Relaxed structures: Ni3Si

Films of Ni3Si with (311) faces were cut to different thicknesses. Each has the bulk's composition, and bare surfaces. The in-plane lattice was held at the bulk's, and all atoms relaxed.

Ni3Si (Pm-3m), relaxed in r2SCAN+rVV10:
{"group": "Pm-3m", "cell": {"a": 3.456}, "sites": [["Ni", "3c", 0, 0.5, 0.5], ["Si", "1a", 0, 0, 0]]}

The (311) surface of Ni3Si (Pm-3m), 4.2 Å film, relaxed in r2SCAN:
16
Lattice="4.8996 0 0 -2.4498 8.125 0 0 0 16.1305" pbc="T T F"
Ni 2.45 5.921 6.475
Si 0 6.229 6.521
Ni 1.21 1.937 7.034
Ni 3.69 1.937 7.034
Ni 0 4.061 7.007
Si 2.45 3.832 7.228
Ni -1.228 7.775 7.585
Ni 1.228 7.775 7.585
Ni -1.228 5.52 8.546
Ni 1.228 5.52 8.546
Si 0 1.339 8.903
Ni 2.45 1.109 9.123
Ni 1.24 3.234 9.096
Ni 3.659 3.234 9.096
Si 0 7.067 9.609
Ni 2.45 7.375 9.656

The (311) surface of Ni3Si (Pm-3m), 4.2 Å film, relaxed in PBEsol:
16
Lattice="4.8946 0 0 -2.4473 8.1168 0 0 0 16.1305" pbc="T T F"
Ni 2.447 5.916 6.487
Si 0 6.203 6.534
Ni 1.21 1.932 7.025
Ni 3.684 1.932 7.025
Ni 0 4.038 7.034
Si 2.447 3.827 7.239
Ni -1.227 7.767 7.575
Ni 1.227 7.767 7.575
Ni -1.227 5.515 8.556
Ni 1.227 5.515 8.556
Si 0 1.339 8.891
Ni 2.447 1.127 9.097
Ni 1.237 3.234 9.105
Ni 3.658 3.234 9.105
Si 0 7.079 9.597
Ni 2.447 7.366 9.644

The (311) surface of Ni3Si (Pm-3m), 4.2 Å film, relaxed in r2SCAN+rVV10:
16
Lattice="4.8869 0 0 -2.4434 8.104 0 0 0 16.1305" pbc="T T F"
Ni 2.443 5.912 6.471
Si 0 6.219 6.512
Ni 1.206 1.929 7.039
Ni 3.681 1.929 7.039
Ni 0 4.052 7.002
Si 2.443 3.823 7.218
Ni -1.225 7.755 7.59
Ni 1.225 7.755 7.59
Ni -1.225 5.506 8.54
Ni 1.225 5.506 8.54
Si 0 1.334 8.912
Ni 2.443 1.105 9.129
Ni 1.238 3.229 9.092
Ni 3.649 3.229 9.092
Si 0 7.042 9.618
Ni 2.443 7.349 9.659

The (311) surface of Ni3Si (Pm-3m), 5.2 Å film, relaxed in r2SCAN:
20
Lattice="4.8996 0 0 -2.4498 8.125 0 0 0 17.174" pbc="T T F"
Ni 2.45 5.785 6.568
Si 0 6.117 6.633
Ni 1.212 1.941 6.666
Ni 3.687 1.941 6.666
Ni 0 3.931 7.244
Si 2.45 3.679 7.551
Ni -1.243 7.772 7.591
Ni 1.243 7.772 7.591
Si 0 1.477 8.587
Ni 2.45 1.477 8.587
Ni -1.225 5.54 8.587
Ni 1.225 5.54 8.587
Ni 1.207 3.308 9.583
Ni 3.693 3.308 9.583
Si 0 7.401 9.623
Ni 2.45 7.149 9.93
Ni 1.212 1.013 10.508
Ni 3.687 1.013 10.508
Si 2.45 4.963 10.541
Ni 0 5.294 10.606

The (311) surface of Ni3Si (Pm-3m), 5.2 Å film, relaxed in PBEsol:
20
Lattice="4.8946 0 0 -2.4473 8.1168 0 0 0 17.174" pbc="T T F"
Ni 2.447 5.784 6.571
Si 0 6.097 6.637
Ni 1.213 1.932 6.663
Ni 3.682 1.932 6.663
Ni 0 3.91 7.262
Si 2.447 3.672 7.557
Ni -1.243 7.764 7.581
Ni 1.243 7.764 7.581
Si 0 1.476 8.587
Ni 2.447 1.476 8.587
Ni -1.224 5.534 8.587
Ni 1.224 5.534 8.587
Ni 1.205 3.305 9.593
Ni 3.69 3.305 9.593
Si 0 7.396 9.617
Ni 2.447 7.159 9.912
Ni 1.213 1.02 10.511
Ni 3.682 1.02 10.511
Si 2.447 4.971 10.537
Ni 0 5.285 10.603

The (311) surface of Ni3Si (Pm-3m), 5.2 Å film, relaxed in r2SCAN+rVV10:
20
Lattice="4.8869 0 0 -2.4434 8.104 0 0 0 17.174" pbc="T T F"
Ni 2.443 5.77 6.569
Si 0 6.098 6.629
Ni 1.21 1.929 6.664
Ni 3.677 1.929 6.664
Ni 0 3.914 7.251
Si 2.443 3.667 7.551
Ni -1.24 7.751 7.591
Ni 1.24 7.751 7.591
Si 0 1.473 8.587
Ni 2.443 1.473 8.587
Ni -1.222 5.525 8.587
Ni 1.222 5.525 8.587
Ni 1.203 3.3 9.583
Ni 3.684 3.3 9.583
Si 0 7.384 9.623
Ni 2.443 7.137 9.923
Ni 1.21 1.018 10.51
Ni 3.677 1.018 10.51
Si 2.443 4.953 10.545
Ni 0 5.281 10.605

The (311) surface of Ni3Si (Pm-3m), 6.3 Å film, relaxed in r2SCAN:
24
Lattice="4.8996 0 0 -2.4498 8.125 0 0 0 18.2175" pbc="T T F"
Ni 1.209 1.927 6.716
Ni 3.69 1.927 6.716
Ni 2.45 5.717 6.653
Si 0 6.064 6.658
Ni 0 3.951 7.321
Ni -1.229 7.746 7.45
Ni 1.229 7.746 7.45
Si 2.45 3.648 7.508
Si 0 1.48 8.609
Ni 2.45 1.328 8.668
Ni -1.218 5.58 8.738
Ni 1.218 5.58 8.738
Ni 1.218 3.284 9.48
Ni 3.681 3.284 9.48
Ni 2.45 7.536 9.55
Si 0 7.383 9.609
Si 2.45 5.215 10.709
Ni 1.229 1.117 10.768
Ni 3.67 1.117 10.768
Ni 0 4.912 10.896
Ni -1.209 6.937 11.502
Ni 1.209 6.937 11.502
Si 0 2.8 11.559
Ni 2.45 3.146 11.564

The (311) surface of Ni3Si (Pm-3m), 6.3 Å film, relaxed in PBEsol:
24
Lattice="4.8946 0 0 -2.4473 8.1168 0 0 0 18.2175" pbc="T T F"
Ni 1.21 1.922 6.713
Ni 3.685 1.922 6.713
Ni 2.447 5.723 6.656
Si 0 6.051 6.663
Ni 0 3.936 7.33
Si 2.447 3.648 7.511
Ni -1.228 7.74 7.451
Ni 1.228 7.74 7.451
Si 0 1.478 8.61
Ni 2.447 1.331 8.667
Ni -1.217 5.572 8.734
Ni 1.217 5.572 8.734
Ni 1.217 3.283 9.483
Ni 3.678 3.283 9.483
Si 0 7.377 9.608
Ni 2.447 7.523 9.551
Si 2.447 5.207 10.707
Ni 1.228 1.114 10.766
Ni 3.666 1.114 10.766
Ni 0 4.919 10.888
Ni -1.21 6.932 11.504
Ni 1.21 6.932 11.504
Si 0 2.804 11.554
Ni 2.447 3.132 11.561

The (311) surface of Ni3Si (Pm-3m), 6.3 Å film, relaxed in r2SCAN+rVV10:
24
Lattice="4.8869 0 0 -2.4434 8.104 0 0 0 18.2175" pbc="T T F"
Ni 1.207 1.916 6.713
Ni 3.68 1.916 6.713
Ni 2.443 5.701 6.653
Si 0 6.045 6.653
Ni 0 3.935 7.327
Si 2.443 3.636 7.512
Ni -1.226 7.725 7.454
Ni 1.226 7.725 7.454
Si 0 1.478 8.608
Ni 2.443 1.327 8.667
Ni -1.215 5.564 8.734
Ni 1.215 5.564 8.734
Ni 1.215 3.277 9.483
Ni 3.672 3.277 9.483
Si 0 7.363 9.609
Ni 2.443 7.514 9.551
Si 2.443 5.205 10.705
Ni 1.226 1.116 10.764
Ni 3.66 1.116 10.764
Ni 0 4.906 10.891
Ni -1.207 6.925 11.505
Ni 1.207 6.925 11.505
Si 0 2.796 11.565
Ni 2.443 3.14 11.565

The (311) surface of Ni3Si (Pm-3m), 7.3 Å film, relaxed in r2SCAN:
28
Lattice="4.8996 0 0 -2.4498 8.125 0 0 0 19.261" pbc="T T F"
Ni 2.45 5.742 6.562
Si 0 6.053 6.638
Ni 1.22 1.937 6.674
Ni 3.679 1.937 6.674
Ni 0 3.898 7.33
Ni -1.227 7.753 7.498
Ni 1.227 7.753 7.498
Si 2.45 3.662 7.569
Ni 2.45 1.409 8.622
Si 0 1.479 8.565
Ni -1.237 5.553 8.613
Ni 1.237 5.553 8.613
Ni 1.225 3.324 9.63
Ni 3.675 3.324 9.63
Si 0 7.386 9.63
Ni 2.45 7.386 9.63
Ni 1.212 1.095 10.648
Ni 3.687 1.095 10.648
Ni 0 5.239 10.639
Si 2.45 5.168 10.696
Si 0 2.986 11.692
Ni -1.227 7.02 11.763
Ni 1.227 7.02 11.763
Ni 2.45 2.75 11.931
Si 2.45 0.595 12.623
Ni -1.23 4.711 12.587
Ni 1.23 4.711 12.587
Ni 0 0.906 12.699

The (311) surface of Ni3Si (Pm-3m), 7.3 Å film, relaxed in PBEsol:
28
Lattice="4.8946 0 0 -2.4473 8.1168 0 0 0 19.261" pbc="T T F"
Ni 2.447 5.748 6.57
Si 0 6.038 6.647
Ni 1.22 1.93 6.669
Ni 3.675 1.93 6.669
Ni 0 3.88 7.344
Ni -1.226 7.746 7.498
Ni 1.226 7.746 7.498
Si 2.447 3.658 7.569
Ni 2.447 1.41 8.621
Si 0 1.479 8.565
Ni -1.236 5.546 8.616
Ni 1.236 5.546 8.616
Ni 1.224 3.321 9.63
Ni 3.671 3.321 9.63
Si 0 7.379 9.63
Ni 2.447 7.379 9.63
Ni 1.212 1.095 10.645
Ni 3.683 1.095 10.645
Ni 0 5.231 10.64
Si 2.447 5.162 10.696
Si 0 2.983 11.692
Ni -1.226 7.012 11.763
Ni 1.226 7.012 11.763
Ni 2.447 2.761 11.917
Si 2.447 0.603 12.614
Ni -1.228 4.711 12.592
Ni 1.228 4.711 12.592
Ni 0 0.894 12.691

The (311) surface of Ni3Si (Pm-3m), 7.3 Å film, relaxed in r2SCAN+rVV10:
28
Lattice="4.8869 0 0 -2.4434 8.104 0 0 0 19.261" pbc="T T F"
Ni 2.443 5.727 6.565
Si 0 6.034 6.637
Ni 1.218 1.926 6.673
Ni 3.669 1.926 6.673
Ni 0 3.881 7.338
Ni -1.224 7.732 7.501
Ni 1.224 7.732 7.501
Si 2.443 3.65 7.571
Ni 2.443 1.407 8.624
Si 0 1.477 8.567
Ni -1.234 5.538 8.614
Ni 1.234 5.538 8.614
Ni 1.222 3.315 9.63
Ni 3.665 3.315 9.63
Si 0 7.367 9.63
Ni 2.443 7.367 9.63
Ni 1.21 1.092 10.647
Ni 3.677 1.092 10.647
Ni 0 5.224 10.637
Si 2.443 5.153 10.694
Si 0 2.98 11.69
Ni -1.224 7.003 11.76
Ni 1.224 7.003 11.76
Ni 2.443 2.749 11.923
Si 2.443 0.596 12.624
Ni -1.226 4.705 12.588
Ni 1.226 4.705 12.588
Ni 0 0.904 12.696
